Relaxed structures: AlAs

Biaxial strain was applied to AlAs in the (111) plane. Positive strain is tensile. The atoms and the rest of the lattice relaxed, so that the only stress is the imposed one.

AlAs (F-43m), -2% biaxial strain in the (111) plane, relaxed in PBEsol (VASP):
{"group": "R3m", "cell": {"a": 3.937, "c": 9.95}, "sites": [["Al", "3a", 0, 0, 0.9984], ["As", "3a", 0, 0, 0.7516]]}

AlAs (F-43m), -2% biaxial strain in the (111) plane, relaxed in MS2 (GPAW):
{"group": "R3m", "cell": {"a": 3.94, "c": 9.949}, "sites": [["Al", "3a", 0, 0, 0.9985], ["As", "3a", 0, 0, 0.7515]]}

AlAs (F-43m), -2% biaxial strain in the (111) plane, relaxed in PBE (CP2K):
{"group": "R3m", "cell": {"a": 3.976, "c": 10.035}, "sites": [["Al", "3a", 0, 0, 0.0014], ["As", "3a", 0, 0, 0.2486]]}

AlAs (F-43m), -1% biaxial strain in the (111) plane, relaxed in PBEsol (VASP):
{"group": "R3m", "cell": {"a": 3.977, "c": 9.894}, "sites": [["Al", "3a", 0, 0, 0.9992], ["As", "3a", 0, 0, 0.7508]]}

AlAs (F-43m), -1% biaxial strain in the (111) plane, relaxed in MS2 (GPAW):
{"group": "R3m", "cell": {"a": 3.98, "c": 9.897}, "sites": [["Al", "3a", 0, 0, 0.9993], ["As", "3a", 0, 0, 0.7507]]}

AlAs (F-43m), -1% biaxial strain in the (111) plane, relaxed in PBE (CP2K):
{"group": "R3m", "cell": {"a": 4.017, "c": 9.986}, "sites": [["Al", "3a", 0, 0, 0.0007], ["As", "3a", 0, 0, 0.2493]]}

AlAs (F-43m), +1% biaxial strain in the (111) plane, relaxed in PBEsol (VASP):
{"group": "R3m", "cell": {"a": 4.057, "c": 9.788}, "sites": [["Al", "3a", 0, 0, 0.9992], ["As", "3a", 0, 0, 0.2508]]}

AlAs (F-43m), +1% biaxial strain in the (111) plane, relaxed in MS2 (GPAW):
{"group": "R3m", "cell": {"a": 4.06, "c": 9.798}, "sites": [["Al", "3a", 0, 0, 0.9993], ["As", "3a", 0, 0, 0.2507]]}

AlAs (F-43m), +2% biaxial strain in the (111) plane, relaxed in PBEsol (VASP):
{"group": "R3m", "cell": {"a": 4.098, "c": 9.737}, "sites": [["Al", "3a", 0, 0, 0.9985], ["As", "3a", 0, 0, 0.2515]]}

AlAs (F-43m), +2% biaxial strain in the (111) plane, relaxed in MS2 (GPAW):
{"group": "R3m", "cell": {"a": 4.1, "c": 9.752}, "sites": [["Al", "3a", 0, 0, 0.9986], ["As", "3a", 0, 0, 0.2514]]}

AlAs (F-43m), +2% biaxial strain in the (111) plane, other dimensions held, relaxed in PBEsol (VASP):
{"group": "R3m", "cell": {"a": 4.098, "c": 9.84}, "sites": [["Al", "3a", 0, 0, 0.9991], ["As", "3a", 0, 0, 0.2509]]}

AlAs (F-43m), +2% biaxial strain in the (111) plane, other dimensions held, relaxed in MS2 (GPAW):
{"group": "R3m", "cell": {"a": 4.1, "c": 9.847}, "sites": [["Al", "3a", 0, 0, 0.9991], ["As", "3a", 0, 0, 0.2509]]}
